Monoclinic TaSbO from first principles

This crystal was built from TaNO (P21/c) by replacing N by Sb.

The geometry is from PBEsol (VASP, 520 eV cutoff) under symmetry constraints. Values from the machine-learned potential MACE-MPA-0 follow a separate relaxation.

Computing times, on virtual CPUs of a shared server
Method | k-points | One run
PBEsol (VASP) | 6×6×5 | 4.3 min on 2 CPUs
MACE-MPA-0 | n/a | under 1 s on 1 CPU
One run is the wall time to compute the 12-atom cell from scratch, at fixed geometry with those k-points, plus any analysis of its bands, orbitals and charges, which differs between methods.

A machine-learned potential finds that this structure, once disturbed, distorts and gains at least 12 meV per atom. The density of states is a broadened average over interpolated bands, and can be 20% or more from the value at the Fermi level itself.

Monoclinic, P21/c (No. 14), with a = 6.402 Å, b = 5.792 Å, c = 5.740 Å, β = 100.6°
Sb 4e (0.585, 0.256, 0.016)
O 4e (0.021, 0.352, 0.338)
Ta 4e (0.194, 0.125, 0.192)

Property | Method and value
Formation energy (eV/atom) | PBEsol gives −1.040, MACE-MPA-0 gives −1.077
Volume per atom (Å³) | PBEsol gives 17.44, MACE-MPA-0 gives 18.16
Density of states within 0.4 eV of E_F (states/eV per atom) | PBEsol gives 0.49

It has no band gap in PBEsol, and the states at the Fermi level are mainly Ta d.

At 0 K, MACE-MPA-0 finds it unstable, with imaginary vibration at the zone centre (down to 45i cm⁻¹).